Li3FeB3O7 (P-1)

The starting structure is that of Li3CuB3O7 (P-1), with Cu replaced by Fe.

VASP relaxed the atoms and the lattice in PBE+U, with PBE PAW potentials (Li_sv, B, O, Fe_pv), a 520 eV cutoff, Gaussian smearing of 0.05 eV, U = 5.3 eV on Fe d and 7×3×3 k-points along the computed cell's own vectors. r2SCAN was run once at that geometry, with no U, from the same starting spins. The spins are collinear and spin–orbit coupling is left out, so no moment has an orbital part. An atom's moment is the part within a sphere round it, so the atoms' moments needn't add up to the cell's. In a test, such moments on V to Ni lay typically 0.2 to 0.4 μB from measured ordered moments. In a test, a search of spin orders like the one below ended with antiparallel spins for three in four known antiferromagnets, and with parallel ones for seven in eight ferromagnets.

Computing times, on virtual CPUs of a shared server
Method | k-points | Work | Runs | Total CPU time
PBE+U (VASP) | 7×3×3 | 1 cell of 28 atoms, relaxed | 5 | 11 h
r2SCAN (VASP) | 7×3×3 | 1 cell of 28 atoms, fixed geometry | 1 | 73 min
A total includes any relaxation, mostly from another method's geometry, and further runs for band edges, spin states, other properties or references, whose cells and meshes can differ.

The PBE+U formation energy is against the pure elements, each relaxed by the same method but with no U on Fe. It includes the fitted corrections of Wang et al. (2021) that the Materials Project uses: −0.687 eV for each O and −2.256 eV for each Fe. In a test on known compounds, such values lay typically 0.05 eV per atom from measured enthalpies, and over 0.18 in one case of ten. It doesn't show whether the crystal is stable against other compounds.

The crystal is triclinic (P-1). Its 28-atom cell in POSCAR format:
Li3FeB3O7
1.0
3.3222 0.0739 0.0017
0.7048 8.7541 -0.0488
0.0869 0.9336 9.6529
Li B O Fe
6 6 14 2
Direct
0.4885 0.5919 0.649
0.5115 0.4081 0.351
0.4714 0.7599 0.0418
0.5286 0.2401 0.9582
0.0143 0.5295 0.1311
0.9857 0.4705 0.8689
0.4931 0.717 0.3019
0.5069 0.283 0.6981
0.6931 0.9945 0.2515
0.3069 0.0055 0.7485
0.9517 0.2473 0.1601
0.0483 0.7527 0.8399
0.4421 0.7151 0.4431
0.5579 0.2849 0.5569
0.7357 0.0189 0.3859
0.2643 0.9811 0.6141
0.0337 0.2993 0.286
0.9663 0.7007 0.714
0.4815 0.5945 0.2271
0.5185 0.4055 0.7729
0.5648 0.857 0.215
0.4352 0.143 0.785
0.7714 0.1065 0.1461
0.2286 0.8935 0.8539
0.0104 0.33 0.038
0.9896 0.67 0.962
0.8667 0.8391 0.534
0.1333 0.1609 0.466

Spin moments in μB, in the same order of atoms:
PBE+U: 0.00 0.00 0.00 0.00 0.00 0.00 0.01 −0.01 0.00 0.00 0.00 0.00 0.04 −0.04 −0.01 0.01 −0.03 0.03 0.00 0.00 0.00 0.00 0.00 0.00 0.00 0.00 3.74 −3.74
r2SCAN: 0.00 0.00 0.00 0.00 0.00 0.00 0.01 −0.01 0.00 0.00 0.00 0.00 0.06 −0.06 −0.01 0.01 −0.05 0.05 0.00 0.00 0.00 0.00 0.00 0.00 0.00 0.00 3.63 −3.63

Property | Method and value
Net spin moment of the 28-atom cell | PBE+U gives 0.00 μB, r2SCAN gives 0.00 μB
Formation energy | PBE+U gives −2.554 eV/atom
Volume | PBE+U gives 10.01 Å³ per atom

In PBE+U the state given has antiparallel spins that cancel, and a gap at the computed k-points. Its spins started with sizes of 5 μB on Fe. The crystal was first relaxed from a start with parallel spins, and one other pattern of signs was then tried at that geometry. That lay 2 meV per atom of Fe below the first state, so it was relaxed in its turn and is the one given. The first had parallel spins, with a net moment of 8.00 μB for this cell. So small a difference leaves the true order open. The relaxation kept the symmetry of the atoms and their starting spins. Any distortions of under 0.02 Å were then averaged out.